Relaxed structures: WSi2

In WSi2, a fraction x of the Si atoms was replaced by Ge. Every composition used one cell of 9 atoms with 6 of these sites, and the atoms and the lattice relaxed.

W3Si5Ge (C2), relaxed in SG4 (VASP):
{"group": "C2", "cell": {"a": 4.612, "b": 7.975, "c": 6.635, "beta": 90.29}, "sites": [["Ge", "2a", 0, 0.8363, 0], ["Si", "2a", 0, 0.1645, 0], ["Si", "4c", 0.2455, 0.0818, 0.6676], ["Si", "4c", 0.2488, 0.9193, 0.3377], ["W", "2a", 0, 0.4997, 0], ["W", "4c", 0.2476, 0.2486, 0.3356]]}

W3Si5Ge (C2), relaxed in HSE06 (our DFT code):
{"group": "C2", "cell": {"a": 4.616, "b": 7.979, "c": 6.623, "beta": 90.3}, "sites": [["Ge", "2a", 0, 0.8366, 0], ["Si", "2a", 0, 0.1644, 0], ["Si", "4c", 0.2449, 0.0817, 0.6676], ["Si", "4c", 0.2486, 0.9194, 0.3379], ["W", "2a", 0, 0.4996, 0], ["W", "4c", 0.2475, 0.2485, 0.3357]]}

W3Si2Ge4 (C2), relaxed in PBEsol (our DFT code):
{"group": "C2", "cell": {"a": 4.719, "b": 8.167, "c": 6.716, "beta": 90.25}, "sites": [["Ge", "2a", 0, 0.1651, 0], ["Ge", "2a", 0, 0.8342, 0], ["Ge", "4c", 0.2479, 0.9192, 0.3374], ["Si", "4c", 0.2497, 0.5835, 0.3322], ["W", "2a", 0, 0.501, 0], ["W", "4c", 0.2494, 0.2471, 0.336]]}

W3Si2Ge4 (C2), relaxed in SG4 (VASP):
{"group": "C2", "cell": {"a": 4.715, "b": 8.16, "c": 6.718, "beta": 90.25}, "sites": [["Ge", "2a", 0, 0.165, 0], ["Ge", "2a", 0, 0.8343, 0], ["Ge", "4c", 0.2477, 0.9192, 0.3374], ["Si", "4c", 0.2499, 0.5834, 0.3322], ["W", "2a", 0, 0.501, 0], ["W", "4c", 0.2494, 0.2472, 0.336]]}

W3Si2Ge4 (C2), relaxed in r2SCAN+rVV10 (our DFT code):
{"group": "C2", "cell": {"a": 4.719, "b": 8.163, "c": 6.716, "beta": 90.25}, "sites": [["Ge", "2a", 0, 0.1648, 0], ["Ge", "2a", 0, 0.8344, 0], ["Ge", "4c", 0.2478, 0.9193, 0.3376], ["Si", "4c", 0.2497, 0.5835, 0.3323], ["W", "2a", 0, 0.501, 0], ["W", "4c", 0.2495, 0.2471, 0.3359]]}

W3Si2Ge4 (C2), relaxed in HSE06 (our DFT code):
{"group": "C2", "cell": {"a": 4.72, "b": 8.166, "c": 6.713, "beta": 90.29}, "sites": [["Ge", "2a", 0, 0.1646, 0], ["Ge", "2a", 0, 0.8343, 0], ["Ge", "4c", 0.2473, 0.9194, 0.3376], ["Si", "4c", 0.2499, 0.0835, 0.6678], ["W", "2a", 0, 0.5009, 0], ["W", "4c", 0.2495, 0.2472, 0.336]]}

W3Si2Ge4 (C2), relaxed in HISS (our DFT code):
{"group": "C2", "cell": {"a": 4.7, "b": 8.131, "c": 6.669, "beta": 90.28}, "sites": [["Ge", "2a", 0, 0.1642, 0], ["Ge", "2a", 0, 0.8346, 0], ["Ge", "4c", 0.2469, 0.9196, 0.3375], ["Si", "4c", 0.2493, 0.0833, 0.6677], ["W", "2a", 0, 0.5009, 0], ["W", "4c", 0.2497, 0.2473, 0.336]]}

W3SiGe5 (C2), relaxed in SG4 (VASP):
{"group": "C2", "cell": {"a": 4.744, "b": 8.236, "c": 6.742, "beta": 90.22}, "sites": [["Ge", "2b", 0, 0.8354, 0.5], ["Ge", "4c", 0.247, 0.0843, 0.171], ["Ge", "4c", 0.2488, 0.917, 0.8348], ["Si", "2b", 0, 0.1669, 0.5], ["W", "2b", 0, 0.4992, 0.5], ["W", "4c", 0.2469, 0.2479, 0.8302]]}

W3SiGe5 (C2), relaxed in HSE06 (our DFT code):
{"group": "C2", "cell": {"a": 4.748, "b": 8.246, "c": 6.737, "beta": 90.26}, "sites": [["Ge", "2b", 0, 0.8355, 0.5], ["Ge", "4c", 0.2466, 0.0843, 0.1712], ["Ge", "4c", 0.2488, 0.9171, 0.8348], ["Si", "2b", 0, 0.1668, 0.5], ["W", "2b", 0, 0.4991, 0.5], ["W", "4c", 0.247, 0.2478, 0.8304]]}

WGe2 (P6222), relaxed in SG4 (VASP):
{"group": "P6_222", "cell": {"a": 4.785, "c": 6.766}, "sites": [["Ge", "6i", 0.1661, 0.3321, 0], ["W", "3c", 0, 0.5, "2/3"]]}

WGe2 (P6222), relaxed in HISS (our DFT code):
{"group": "P6_222", "cell": {"a": 4.769, "c": 6.718}, "sites": [["Ge", "6i", 0.1657, 0.3313, 0], ["W", "3c", 0, 0.5, "2/3"]]}
